Relaxed structures: Cu3SbS4

In Cu3SbS4, one Cu atom in 12 (site 1 of 2) was replaced by Co, Hg or Pb. All runs used one cell of 32 atoms, in which the atoms and the lattice relaxed.

Cu3SbS4 (Pmn21), relaxed in HSEsol:
{"group": "Pmn2_1", "cell": {"a": 7.499, "b": 6.508, "c": 6.219}, "sites": [["Cu", "2a", 0, 0.8394, 0.0006], ["Cu", "4b", 0.2497, 0.3306, 0.004], ["S", "2a", 0, 0.1716, 0.88], ["S", "2a", 0, 0.8262, 0.3679], ["S", "4b", 0.2426, 0.6596, 0.8703], ["Sb", "2a", 0, 0.1673, 0.4986]]}

Co substituting for Cu (site 1 of 2) in Cu3SbS4 (Pmn21), 1 in 12, relaxed in r2SCAN:
32
Lattice="0 -6.5458 -6.3378 0 6.4811 -6.2704 7.5278 -0.0323 -6.3041" pbc="T T T"
S 5.908 -2.229 -13.486
S 3.798 1.121 -13.453
Cu 5.687 -4.409 -12.775
Sb 3.737 -1.19 -12.603
Cu 5.609 2.109 -12.448
S 5.602 -4.403 -10.495
S 0 -1.126 -10.461
S 1.925 2.11 -10.462
S 2.067 -4.182 -10.189
S 5.461 2.331 -10.155
S 3.785 -1.086 -10.118
S 3.743 5.428 -10.084
Cu 3.831 -5.432 -9.458
Cu 5.602 -2.332 -9.493
Cu 1.926 4.181 -9.459
Cu 1.834 -2.049 -9.433
Cu 3.697 1.081 -9.424
Cu 5.694 4.465 -9.399
Sb 0 1.059 -9.335
S 0 -5.467 -7.255
S 5.79 -2.354 -7.234
S 1.619 -2.197 -7.182
S 1.738 4.159 -7.2
S 3.73 1.153 -7.149
Cu 1.841 -4.376 -6.471
Cu 0 5.414 -6.412
Sb 3.791 -1.157 -6.299
Co 0 -1.23 -6.183
S 0 0.889 -6.056
Cu 1.918 2.141 -6.144
S 0 -1.469 -4.085
Sb 0 1.077 -3.426

Co substituting for Cu (site 1 of 2) in Cu3SbS4 (Pmn21), 1 in 12, relaxed in PBEsol:
32
Lattice="0 -6.4851 -6.2756 0 6.4187 -6.2064 7.4762 -0.0332 -6.241" pbc="T T T"
S 5.876 -2.232 -13.366
S 3.78 1.137 -13.322
Cu 5.63 -4.372 -12.64
Sb 3.701 -1.197 -12.482
Cu 5.583 2.09 -12.338
S 5.542 -4.356 -10.39
S 1.934 2.095 -10.355
S 0 -1.127 -10.334
S 2.061 -4.133 -10.108
S 5.416 2.319 -10.074
S 3.768 -1.07 -9.98
S 3.709 5.382 -9.945
Cu 3.793 -5.371 -9.366
Cu 5.565 -2.31 -9.399
Cu 1.912 4.142 -9.365
Cu 1.832 -2.029 -9.347
Cu 3.683 1.081 -9.331
Cu 5.644 4.423 -9.313
Sb 0 1.066 -9.2
S 5.805 -2.345 -7.172
S 0 -5.401 -7.14
S 1.6 -2.199 -7.125
S 3.696 1.17 -7.081
S 1.671 4.106 -7.137
Cu 1.847 -4.339 -6.399
Cu 0 5.388 -6.313
Sb 3.775 -1.164 -6.241
Co 0 -1.234 -6.147
Cu 1.893 2.123 -6.097
S 0 0.872 -6.025
S 0 -1.509 -4.074
Sb 0 1.046 -3.379

Co substituting for Cu (site 1 of 2) in Cu3SbS4 (Pmn21), 1 in 12, relaxed in HSE06:
32
Lattice="0 -6.6498 -6.3562 0 6.6173 -6.323 7.4708 -0.0162 -6.3396" pbc="T T T"
S 3.784 1.067 -13.56
S 5.816 -2.242 -13.469
Cu 5.673 -4.526 -12.818
Sb 3.762 -1.14 -12.679
Cu 5.421 2.24 -12.442
S 0 -1.102 -10.558
S 5.615 -4.464 -10.516
S 1.856 2.17 -10.5
S 3.739 -1.142 -10.298
S 3.732 5.492 -10.281
S 2.053 -4.275 -10.158
S 5.418 2.359 -10.141
Cu 3.852 -5.594 -9.554
Cu 5.569 -2.359 -9.574
Cu 1.902 4.274 -9.557
Cu 1.759 -2.077 -9.456
Cu 3.619 1.04 -9.537
Sb 0 1.036 -9.412
Cu 5.712 4.557 -9.439
S 5.57 -2.34 -7.254
S 3.687 1.083 -7.221
S 1.901 4.293 -7.237
S 1.655 -2.226 -7.13
Cu 1.798 -4.51 -6.479
Cu 0 5.502 -6.51
Sb 3.708 -1.124 -6.339
Co 0 -0.985 -6.259
Cu 2.05 2.257 -6.102
S 0 1.081 -6.006
S 0 -1.252 -4.101
Sb 0 1.156 -3.45
S 0 1.037 -1.015

Hg substituting for Cu (site 1 of 2) in Cu3SbS4 (Pmn21), 1 in 12, relaxed in r2SCAN:
32
Lattice="0 -6.5548 -6.3328 0 6.6116 -6.3925 7.6031 0.0284 -6.3627" pbc="T T T"
S 5.601 -2.345 -13.664
S 3.771 1.237 -13.63
Cu 5.691 2.246 -12.878
Sb 3.759 -1.023 -12.706
Cu 5.605 -4.321 -12.559
S 5.671 2.202 -10.577
S 5.459 -4.196 -10.254
S 2.144 2.387 -10.284
S 3.824 5.534 -10.275
S 0 -1.321 -10.229
S 3.779 -1.049 -10.245
Sb 0 1.161 -10.015
Cu 1.964 -2.289 -9.601
Cu 5.639 4.294 -9.631
Cu 3.699 -5.452 -9.517
Cu 5.675 -2.062 -9.492
Cu 3.904 1.131 -9.547
Cu 1.929 4.522 -9.521
S 0 1.37 -7.433
S 2.002 -2.374 -7.301
S 3.832 1.208 -7.267
S 5.809 -2.172 -7.199
S 1.794 4.412 -7.229
Cu 1.912 2.218 -6.515
Hg 0 -0.911 -6.422
Sb 3.844 -1.051 -6.344
S 0 -5.456 -6.186
Cu 1.998 -4.349 -6.197
Cu 0 5.414 -6.229
S 1.932 2.174 -4.214
S 0 -1.113 -3.905
Sb 0 1.224 -2.999

Hg substituting for Cu (site 1 of 2) in Cu3SbS4 (Pmn21), 1 in 12, relaxed in PBEsol:
32
Lattice="0 -6.4995 -6.2653 0 6.5593 -6.3279 7.5455 0.0299 -6.2966" pbc="T T T"
S 5.587 -2.336 -13.534
S 3.746 1.267 -13.498
Cu 5.642 2.235 -12.74
Sb 3.738 -1.005 -12.568
Cu 5.57 -4.292 -12.439
S 5.606 2.194 -10.466
S 5.404 -4.148 -10.165
S 0 -1.337 -10.156
S 2.141 2.382 -10.197
S 3.748 -1.036 -10.091
S 3.798 5.493 -10.122
Sb 0 1.148 -9.896
Cu 1.942 -2.265 -9.503
Cu 3.866 1.126 -9.451
Cu 5.603 4.264 -9.534
Cu 3.68 -5.404 -9.42
Cu 5.632 -2.042 -9.393
Cu 1.914 4.488 -9.424
S 0 1.366 -7.323
S 1.959 -2.366 -7.237
S 3.799 1.237 -7.201
S 1.766 4.36 -7.165
S 5.78 -2.169 -7.133
Cu 1.904 2.205 -6.443
Sb 3.808 -1.034 -6.271
Hg 0 -0.919 -6.349
S 0 -5.416 -6.162
Cu 0 5.368 -6.185
Cu 1.976 -4.322 -6.142
S 1.939 2.164 -4.17
S 0 -1.116 -3.849
Sb 0 1.226 -2.931

Hg substituting for Cu (site 1 of 2) in Cu3SbS4 (Pmn21), 1 in 12, relaxed in HSE06:
32
Lattice="0 -6.6016 -6.3675 0 6.6362 -6.4041 7.6549 0.0173 -6.3858" pbc="T T T"
S 5.601 -2.319 -13.672
S 3.794 1.15 -13.655
Cu 5.746 2.205 -12.905
Sb 3.756 -1.066 -12.775
Cu 5.62 -4.367 -12.586
S 5.741 2.196 -10.585
S 3.817 -1.09 -10.384
S 3.838 5.529 -10.402
S 5.533 -4.272 -10.258
S 2.122 2.347 -10.277
S 0 -1.277 -10.224
Sb 0 1.154 -10.068
Cu 5.669 4.315 -9.667
Cu 3.708 -5.521 -9.578
Cu 1.986 -2.304 -9.649
Cu 5.739 -2.092 -9.555
Cu 3.947 1.098 -9.596
Cu 1.916 4.527 -9.573
S 0 1.35 -7.51
S 2.054 -2.337 -7.286
S 3.861 1.133 -7.27
S 5.828 -2.188 -7.218
S 1.827 4.431 -7.237
Hg 0 -0.888 -6.456
Cu 1.909 2.188 -6.519
Sb 3.899 -1.083 -6.389
S 0 -5.463 -6.184
Cu 2.035 -4.384 -6.2
Cu 0 5.462 -6.239
S 1.914 2.178 -4.199
S 0 -1.073 -3.956
Sb 0 1.223 -3.013

Pb substituting for Cu (site 1 of 2) in Cu3SbS4 (Pmn21), 1 in 12, relaxed in r2SCAN:
32
Lattice="0 -6.5524 -6.3225 0 6.6515 -6.4273 7.7079 0.0495 -6.3749" pbc="T T T"
S 7.702 -1.199 -16.537
Sb 7.702 1.322 -16.386
S 7.702 1.669 -13.879
S 5.426 -2.453 -13.778
S 3.842 1.247 -13.661
Pb 7.702 -0.958 -12.975
Cu 5.746 2.292 -12.899
Sb 3.768 -1.006 -12.732
Cu 7.702 5.527 -12.588
S 7.702 -5.371 -12.53
Cu 5.651 -4.345 -12.546
S 5.74 2.226 -10.607
S 5.517 -4.158 -10.257
S 3.839 -1.017 -10.273
S 2.179 2.444 -10.309
S 3.857 5.585 -10.326
S 7.702 -1.006 -10.161
Cu 1.994 -2.265 -9.681
Cu 5.702 4.337 -9.734
Cu 3.944 1.171 -9.582
Cu 3.752 -5.431 -9.529
Cu 5.747 -2.017 -9.477
Cu 1.949 4.585 -9.529
Sb 7.702 1.339 -9.352
S 2.27 -2.503 -7.403
S 3.854 1.197 -7.286
S 5.914 -2.135 -7.165
S 1.782 4.467 -7.217
Cu 1.95 2.242 -6.524
Sb 3.928 -1.056 -6.357
Cu 2.045 -4.394 -6.171
S 1.956 2.176 -4.232

Pb substituting for Cu (site 1 of 2) in Cu3SbS4 (Pmn21), 1 in 12, relaxed in PBEsol:
32
Lattice="0 -6.4831 -6.2426 0 6.63 -6.3967 7.6146 0.0734 -6.3197" pbc="T T T"
S 7.609 -1.159 -16.437
Sb 7.609 1.372 -16.258
S 7.609 1.826 -13.784
S 5.451 -2.393 -13.648
S 3.79 1.331 -13.565
Pb 7.609 -0.789 -12.823
Cu 5.653 2.326 -12.782
Sb 3.755 -0.938 -12.607
S 7.609 -5.318 -12.453
Cu 7.609 5.515 -12.517
Cu 5.598 -4.276 -12.446
S 5.652 2.239 -10.518
S 2.173 2.472 -10.261
S 5.43 -4.084 -10.184
S 3.824 5.574 -10.203
S 3.779 -0.982 -10.126
S 7.609 -1.008 -10.043
Cu 5.649 4.332 -9.652
Cu 1.954 -2.224 -9.575
Cu 3.885 1.19 -9.509
Cu 1.942 4.579 -9.451
Cu 3.718 -5.366 -9.432
Cu 5.661 -1.977 -9.374
Sb 7.609 1.349 -9.232
S 2.152 -2.466 -7.329
S 3.813 1.258 -7.246
S 1.769 4.436 -7.177
S 5.834 -2.121 -7.1
Cu 1.95 2.253 -6.462
Sb 3.848 -1.011 -6.288
Cu 2.005 -4.349 -6.126
S 1.951 2.166 -4.198

Pb substituting for Cu (site 1 of 2) in Cu3SbS4 (Pmn21), 1 in 12, relaxed in HSEsol:
32
Lattice="0 -6.4967 -6.2649 0 6.5533 -6.3255 7.7212 0.0283 -6.2952" pbc="T T T"
S 7.715 -1.182 -16.27
Sb 7.715 1.267 -16.169
S 7.715 1.543 -13.691
S 5.336 -2.445 -13.594
S 3.845 1.156 -13.46
Pb 7.715 -1.072 -12.927
Cu 5.774 2.202 -12.719
Sb 3.716 -1.046 -12.593
S 7.715 -5.293 -12.356
Cu 5.638 -4.337 -12.368
Cu 7.715 5.466 -12.399
S 5.777 2.176 -10.439
S 3.863 -1.052 -10.214
S 3.846 5.473 -10.244
S 5.552 -4.174 -10.092
S 7.715 -0.989 -10.139
S 2.157 2.351 -10.122
Cu 2.014 -2.235 -9.575
Cu 5.696 4.29 -9.606
Cu 3.977 1.113 -9.464
Cu 3.732 -5.412 -9.434
Cu 5.803 -2.014 -9.4
Cu 1.906 4.511 -9.43
Sb 7.715 1.281 -9.237
S 2.374 -2.473 -7.298
S 3.864 1.128 -7.165
S 5.952 -2.118 -7.08
S 1.757 4.407 -7.11
Cu 1.935 2.174 -6.424
Sb 3.993 -1.074 -6.298
Cu 2.072 -4.365 -6.072
S 1.933 2.148 -4.144

Pb substituting for Cu (site 1 of 2) in Cu3SbS4 (Pmn21), 1 in 12, relaxed in HSE06:
32
Lattice="0 -6.5982 -6.3557 0 6.6379 -6.3988 7.8251 0.0199 -6.3773" pbc="T T T"
S 7.819 -1.197 -16.464
Sb 7.819 1.259 -16.374
S 7.819 1.523 -13.872
S 5.391 -2.479 -13.757
S 3.894 1.131 -13.628
Pb 7.819 -1.112 -13.112
Cu 5.864 2.212 -12.878
Sb 3.755 -1.081 -12.763
Cu 7.819 5.552 -12.566
S 7.819 -5.372 -12.498
Cu 5.705 -4.414 -12.52
S 5.869 2.192 -10.565
S 3.913 -1.085 -10.376
S 3.9 5.533 -10.398
S 7.819 -1.001 -10.293
S 5.646 -4.257 -10.216
S 2.167 2.361 -10.237
Cu 2.039 -2.284 -9.707
Cu 5.774 4.335 -9.729
Cu 3.781 -5.505 -9.572
Cu 4.033 1.113 -9.594
Cu 1.921 4.558 -9.561
Cu 5.892 -2.06 -9.539
Sb 7.819 1.275 -9.377
S 2.422 -2.499 -7.38
S 3.919 1.111 -7.25
S 6.029 -2.145 -7.17
S 1.784 4.473 -7.191
Cu 1.949 2.192 -6.501
Sb 4.058 -1.101 -6.386
Cu 2.108 -4.434 -6.143
S 1.944 2.173 -4.188
